Relaxed structures: Pb2Sn2HgS5

Biaxial strain was applied to Pb2Sn2HgS5 in the (001) plane. Positive strain is tensile. Indices refer to the conventional cell of the ordered crystal (Cm). The atoms and the rest of the lattice relaxed, so that the only stress is the imposed one.

Pb2Sn2HgS5 (Cm), relaxed in HSE06 (VASP):
{"group": "Cm", "cell": {"a": 7.358, "b": 4.206, "c": 16.798, "beta": 91.68}, "sites": [["Hg", "2a", 0.3356, 0.5, 0.409], ["Pb", "2a", 0.0113, 0, 0.0013], ["Pb", "2a", 0.396, 0, 0.2072], ["S", "2a", 0.0508, 0, 0.3066], ["S", "2a", 0.1173, 0.5, 0.5108], ["S", "2a", 0.1907, 0.5, 0.1038], ["S", "2a", 0.34, 0, 0.8987], ["S", "2a", 0.4851, 0.5, 0.7034], ["Sn", "2a", 0.126, 0.5, 0.8003], ["Sn", "2a", 0.258, 0, 0.6034]]}

Pb2Sn2HgS5 (Cm), relaxed in PBEsol (VASP):
{"group": "Cm", "cell": {"a": 7.159, "b": 4.142, "c": 16.574, "beta": 93.24}, "sites": [["Hg", "2a", 0.3304, 0.5, 0.4088], ["Pb", "2a", 0.0183, 0, 0.0019], ["Pb", "2a", 0.4035, 0, 0.2105], ["S", "2a", 0.0691, 0, 0.3118], ["S", "2a", 0.0954, 0.5, 0.5079], ["S", "2a", 0.1984, 0.5, 0.1053], ["S", "2a", 0.3348, 0, 0.897], ["S", "2a", 0.4703, 0.5, 0.7013], ["Sn", "2a", 0.1368, 0.5, 0.7989], ["Sn", "2a", 0.2539, 0, 0.6011]]}

Pb2Sn2HgS5 (Cm), +0.5% biaxial strain in the (001) plane, relaxed in HSE06 (VASP):
{"group": "Cm", "cell": {"a": 7.397, "b": 4.228, "c": 16.731, "beta": 91.64}, "sites": [["Hg", "2a", 0.3364, 0.5, 0.4092], ["Pb", "2a", 0.0107, 0, 0.0012], ["Pb", "2a", 0.3962, 0, 0.2069], ["S", "2a", 0.0497, 0, 0.3061], ["S", "2a", 0.1189, 0.5, 0.5111], ["S", "2a", 0.1902, 0.5, 0.1036], ["S", "2a", 0.3405, 0, 0.8988], ["S", "2a", 0.486, 0.5, 0.7035], ["Sn", "2a", 0.1243, 0.5, 0.8004], ["Sn", "2a", 0.2578, 0, 0.6036]]}

Pb2Sn2HgS5 (Cm), +0.5% biaxial strain in the (001) plane, relaxed in PBEsol (VASP):
{"group": "Cm", "cell": {"a": 7.195, "b": 4.163, "c": 16.498, "beta": 93.2}, "sites": [["Hg", "2a", 0.1689, 0, 0.5911], ["Pb", "2a", 0.0966, 0.5, 0.7897], ["Pb", "2a", 0.482, 0.5, 0.9982], ["S", "2a", 0.0289, 0, 0.2986], ["S", "2a", 0.165, 0.5, 0.1029], ["S", "2a", 0.302, 0, 0.8948], ["S", "2a", 0.4031, 0, 0.4919], ["S", "2a", 0.432, 0.5, 0.6886], ["Sn", "2a", 0.2463, 0.5, 0.3987], ["Sn", "2a", 0.3643, 0, 0.201]]}

Pb2Sn2HgS5 (Cm), +0.5% biaxial strain in the (001) plane, relaxed in r2SCAN (VASP):
{"group": "Cm", "cell": {"a": 7.38, "b": 4.222, "c": 16.703, "beta": 92.02}, "sites": [["Hg", "2a", 0.3355, 0.5, 0.4091], ["Pb", "2a", 0.0126, 0, 0.0016], ["Pb", "2a", 0.4, 0, 0.2084], ["S", "2a", 0.0571, 0, 0.3082], ["S", "2a", 0.1119, 0.5, 0.5097], ["S", "2a", 0.1941, 0.5, 0.1044], ["S", "2a", 0.3404, 0, 0.8984], ["S", "2a", 0.4828, 0.5, 0.7026], ["Sn", "2a", 0.1232, 0.5, 0.7998], ["Sn", "2a", 0.2533, 0, 0.6021]]}

Pb2Sn2HgS5 (Cm), +1% biaxial strain in the (001) plane, relaxed in HSE06 (VASP):
{"group": "Cm", "cell": {"a": 7.434, "b": 4.249, "c": 16.669, "beta": 91.58}, "sites": [["Hg", "2a", 0.3369, 0.5, 0.4091], ["Pb", "2a", 0.0097, 0, 0.0012], ["Pb", "2a", 0.3963, 0, 0.2067], ["S", "2a", 0.0489, 0, 0.3057], ["S", "2a", 0.1205, 0.5, 0.5115], ["S", "2a", 0.1902, 0.5, 0.1035], ["S", "2a", 0.3413, 0, 0.899], ["S", "2a", 0.4871, 0.5, 0.7036], ["Sn", "2a", 0.1224, 0.5, 0.8004], ["Sn", "2a", 0.2576, 0, 0.6038]]}

Pb2Sn2HgS5 (Cm), +1% biaxial strain in the (001) plane, relaxed in PBEsol (VASP):
{"group": "Cm", "cell": {"a": 7.23, "b": 4.184, "c": 16.422, "beta": 93.16}, "sites": [["Hg", "2a", 0.1681, 0, 0.591], ["Pb", "2a", 0.0966, 0.5, 0.7899], ["Pb", "2a", 0.4824, 0.5, 0.9982], ["S", "2a", 0.028, 0, 0.2985], ["S", "2a", 0.1648, 0.5, 0.1029], ["S", "2a", 0.3025, 0, 0.895], ["S", "2a", 0.4016, 0, 0.4917], ["S", "2a", 0.433, 0.5, 0.689], ["Sn", "2a", 0.2466, 0.5, 0.3985], ["Sn", "2a", 0.3655, 0, 0.2009]]}

Pb2Sn2HgS5 (Cm), +1% biaxial strain in the (001) plane, relaxed in r2SCAN (VASP):
{"group": "Cm", "cell": {"a": 7.416, "b": 4.243, "c": 16.632, "beta": 91.99}, "sites": [["Hg", "2a", 0.336, 0.5, 0.4091], ["Pb", "2a", 0.0119, 0, 0.0016], ["Pb", "2a", 0.4005, 0, 0.2083], ["S", "2a", 0.0564, 0, 0.3079], ["S", "2a", 0.1132, 0.5, 0.5099], ["S", "2a", 0.194, 0.5, 0.1043], ["S", "2a", 0.341, 0, 0.8986], ["S", "2a", 0.4836, 0.5, 0.7027], ["Sn", "2a", 0.1214, 0.5, 0.7998], ["Sn", "2a", 0.2528, 0, 0.6022]]}

Pb2Sn2HgS5 (Cm), +1.5% biaxial strain in the (001) plane, relaxed in HSE06 (VASP):
{"group": "Cm", "cell": {"a": 7.47, "b": 4.27, "c": 16.6, "beta": 91.54}, "sites": [["Hg", "2a", 0.3377, 0.5, 0.4094], ["Pb", "2a", 0.0091, 0, 0.0012], ["Pb", "2a", 0.397, 0, 0.2065], ["S", "2a", 0.0481, 0, 0.3052], ["S", "2a", 0.1216, 0.5, 0.5117], ["S", "2a", 0.1901, 0.5, 0.1032], ["S", "2a", 0.342, 0, 0.8991], ["S", "2a", 0.4878, 0.5, 0.7037], ["Sn", "2a", 0.1203, 0.5, 0.8004], ["Sn", "2a", 0.257, 0, 0.6039]]}

Pb2Sn2HgS5 (Cm), +1.5% biaxial strain in the (001) plane, relaxed in PBEsol (VASP):
{"group": "Cm", "cell": {"a": 7.266, "b": 4.205, "c": 16.347, "beta": 93.13}, "sites": [["Hg", "2a", 0.1673, 0, 0.5909], ["Pb", "2a", 0.0966, 0.5, 0.7901], ["Pb", "2a", 0.4829, 0.5, 0.9982], ["S", "2a", 0.0271, 0, 0.2983], ["S", "2a", 0.1645, 0.5, 0.1028], ["S", "2a", 0.3029, 0, 0.8951], ["S", "2a", 0.4, 0, 0.4916], ["S", "2a", 0.434, 0.5, 0.6894], ["Sn", "2a", 0.2469, 0.5, 0.3984], ["Sn", "2a", 0.3668, 0, 0.2008]]}

Pb2Sn2HgS5 (Cm), +1.5% biaxial strain in the (001) plane, relaxed in r2SCAN (VASP):
{"group": "Cm", "cell": {"a": 7.453, "b": 4.264, "c": 16.559, "beta": 91.97}, "sites": [["Hg", "2a", 0.3367, 0.5, 0.4092], ["Pb", "2a", 0.0111, 0, 0.0016], ["Pb", "2a", 0.4011, 0, 0.2081], ["S", "2a", 0.056, 0, 0.3076], ["S", "2a", 0.1143, 0.5, 0.5101], ["S", "2a", 0.1941, 0.5, 0.1042], ["S", "2a", 0.3418, 0, 0.8988], ["S", "2a", 0.4844, 0.5, 0.7028], ["Sn", "2a", 0.1192, 0.5, 0.7998], ["Sn", "2a", 0.2521, 0, 0.6022]]}

Pb2Sn2HgS5 (Cm), +1.5% biaxial strain in the (001) plane, other dimensions held, relaxed in HSE06 (VASP):
{"group": "Cm", "cell": {"a": 7.47, "b": 4.27, "c": 16.799, "beta": 91.71}, "sites": [["Hg", "2a", 0.3377, 0.5, 0.4092], ["Pb", "2a", 0.0076, 0, 0.0013], ["Pb", "2a", 0.3953, 0, 0.2062], ["S", "2a", 0.0447, 0, 0.305], ["S", "2a", 0.125, 0.5, 0.5117], ["S", "2a", 0.1883, 0.5, 0.1032], ["S", "2a", 0.3425, 0, 0.8992], ["S", "2a", 0.4904, 0.5, 0.7037], ["Sn", "2a", 0.1203, 0.5, 0.8008], ["Sn", "2a", 0.2592, 0, 0.6042]]}

Pb2Sn2HgS5 (Cm), +1.5% biaxial strain in the (001) plane, other dimensions held, relaxed in PBEsol (VASP):
{"group": "Cm", "cell": {"a": 7.266, "b": 4.205, "c": 16.575, "beta": 93.29}, "sites": [["Hg", "2a", 0.3324, 0.5, 0.409], ["Pb", "2a", 0.0164, 0, 0.0018], ["Pb", "2a", 0.4019, 0, 0.2096], ["S", "2a", 0.0626, 0, 0.3104], ["S", "2a", 0.103, 0.5, 0.5084], ["S", "2a", 0.1954, 0.5, 0.1048], ["S", "2a", 0.336, 0, 0.8974], ["S", "2a", 0.4752, 0.5, 0.7017], ["Sn", "2a", 0.1332, 0.5, 0.7995], ["Sn", "2a", 0.2548, 0, 0.6018]]}

Pb2Sn2HgS5 (Cm), +1.5% biaxial strain in the (001) plane, other dimensions held, relaxed in r2SCAN (VASP):
{"group": "Cm", "cell": {"a": 7.453, "b": 4.264, "c": 16.774, "beta": 92.08}, "sites": [["Hg", "2a", 0.3368, 0.5, 0.4091], ["Pb", "2a", 0.0099, 0, 0.0017], ["Pb", "2a", 0.3991, 0, 0.2078], ["S", "2a", 0.0522, 0, 0.3073], ["S", "2a", 0.1176, 0.5, 0.51], ["S", "2a", 0.1922, 0.5, 0.1041], ["S", "2a", 0.3424, 0, 0.8989], ["S", "2a", 0.487, 0.5, 0.7028], ["Sn", "2a", 0.1194, 0.5, 0.8001], ["Sn", "2a", 0.2542, 0, 0.6025]]}
